Relaxed structures: Ge3Si3N8

A uniaxial stress strained Ge3Si3N8 along [001]. Positive strain is tensile. Indices refer to the conventional cell of the ordered crystal (Pm). On the hexagonal axes of the simpler crystal in which Si and Ge aren't told apart, [001] is of the type <11-20>. The atoms and the rest of the lattice relaxed, so that the only stress is the imposed one.

Ge3Si3N8 (Pm), -1% uniaxial strain along [001], relaxed in PBEsol (VASP):
{"group": "Pm", "cell": {"a": 7.769, "b": 2.999, "c": 7.827, "beta": 119.46}, "sites": [["Ge", "1a", 0.7712, 0, 0.1733], ["Ge", "1a", 0.8314, 0, 0.5916], ["Ge", "1b", 0.588, 0.5, 0.7608], ["N", "1a", 0.0411, 0, 0.3422], ["N", "1a", 0.3022, 0, 0.9729], ["N", "1a", 0.6568, 0, 0.3282], ["N", "1a", 0.66, 0, 0.686], ["N", "1b", 0.3224, 0.5, 0.6653], ["N", "1b", 0.3258, 0.5, 0.2979], ["N", "1b", 0.7046, 0.5, 0.0267], ["N", "1b", 0.9821, 0.5, 0.6809], ["Si", "1a", 0.4012, 0, 0.2312], ["Si", "1b", 0.1768, 0.5, 0.4106], ["Si", "1b", 0.2363, 0.5, 0.8324]]}

Ge3Si3N8 (Pm), -2% uniaxial strain along [001], relaxed in PBEsol (VASP):
{"group": "Pm", "cell": {"a": 7.69, "b": 3.003, "c": 7.832, "beta": 119.05}, "sites": [["Ge", "1a", 0.7726, 0, 0.1721], ["Ge", "1a", 0.8308, 0, 0.588], ["Ge", "1b", 0.5901, 0.5, 0.7614], ["N", "1a", 0.0418, 0, 0.3467], ["N", "1a", 0.3004, 0, 0.9732], ["N", "1a", 0.6559, 0, 0.3261], ["N", "1a", 0.6585, 0, 0.6834], ["N", "1b", 0.3233, 0.5, 0.6674], ["N", "1b", 0.3243, 0.5, 0.2976], ["N", "1b", 0.7095, 0.5, 0.0263], ["N", "1b", 0.9808, 0.5, 0.6799], ["Si", "1a", 0.3992, 0, 0.2304], ["Si", "1b", 0.1776, 0.5, 0.4142], ["Si", "1b", 0.2352, 0.5, 0.8333]]}

Ge3Si3N8 (Pm), -3% uniaxial strain along [001], relaxed in PBEsol (VASP):
{"group": "Pm", "cell": {"a": 7.612, "b": 3.007, "c": 7.836, "beta": 118.65}, "sites": [["Ge", "1a", 0.7742, 0, 0.1709], ["Ge", "1a", 0.8304, 0, 0.5842], ["Ge", "1b", 0.5924, 0.5, 0.762], ["N", "1a", 0.0423, 0, 0.3514], ["N", "1a", 0.2984, 0, 0.9735], ["N", "1a", 0.655, 0, 0.3238], ["N", "1a", 0.6569, 0, 0.6806], ["N", "1b", 0.3226, 0.5, 0.2972], ["N", "1b", 0.3242, 0.5, 0.6696], ["N", "1b", 0.7149, 0.5, 0.0261], ["N", "1b", 0.9794, 0.5, 0.6788], ["Si", "1a", 0.397, 0, 0.2296], ["Si", "1b", 0.1784, 0.5, 0.418], ["Si", "1b", 0.234, 0.5, 0.8342]]}

Ge3Si3N8 (Pm), -3% uniaxial strain along [001], other dimensions held, relaxed in PBEsol (VASP):
{"group": "Pm", "cell": {"a": 7.612, "b": 2.996, "c": 7.765, "beta": 119.12}, "sites": [["Ge", "1a", 0.7715, 0, 0.1698], ["Ge", "1a", 0.8328, 0, 0.5872], ["Ge", "1b", 0.5906, 0.5, 0.7589], ["N", "1a", 0.0407, 0, 0.3492], ["N", "1a", 0.3017, 0, 0.9749], ["N", "1a", 0.6553, 0, 0.678], ["N", "1a", 0.6557, 0, 0.325], ["N", "1b", 0.3224, 0.5, 0.2975], ["N", "1b", 0.3235, 0.5, 0.6687], ["N", "1b", 0.713, 0.5, 0.0247], ["N", "1b", 0.9814, 0.5, 0.6828], ["Si", "1a", 0.3984, 0, 0.2321], ["Si", "1b", 0.1761, 0.5, 0.4153], ["Si", "1b", 0.237, 0.5, 0.836]]}
